Relaxed structures: Ti2TaCu3

In Ti2TaCu3 at 15 GPa, every Ta atom was replaced by Nb or Mo. Each began in the structure of Ti2TaCu3, and the atoms and the lattice relaxed at 15 GPa within its symmetry.

Ti2NbCu3 (P3m1), at 15 GPa, relaxed in PBEsol (Quantum ESPRESSO):
{"group": "P3m1", "cell": {"a": 2.609, "c": 13.173}, "sites": [["Cu", "1b", "1/3", "2/3", 0.4258], ["Cu", "1b", "1/3", "2/3", 0.7526], ["Cu", "1c", "2/3", "1/3", 0.9005], ["Nb", "1b", "1/3", "2/3", 0.0699], ["Ti", "1c", "2/3", "1/3", 0.2608], ["Ti", "1c", "2/3", "1/3", 0.5903]]}

Ti2MoCu3 (P3m1), at 15 GPa, relaxed in PBEsol (Quantum ESPRESSO):
{"group": "P3m1", "cell": {"a": 2.58, "c": 13.122}, "sites": [["Cu", "1b", "1/3", "2/3", 0.4232], ["Cu", "1b", "1/3", "2/3", 0.7546], ["Cu", "1c", "2/3", "1/3", 0.9052], ["Mo", "1b", "1/3", "2/3", 0.0713], ["Ti", "1c", "2/3", "1/3", 0.2559], ["Ti", "1c", "2/3", "1/3", 0.5898]]}
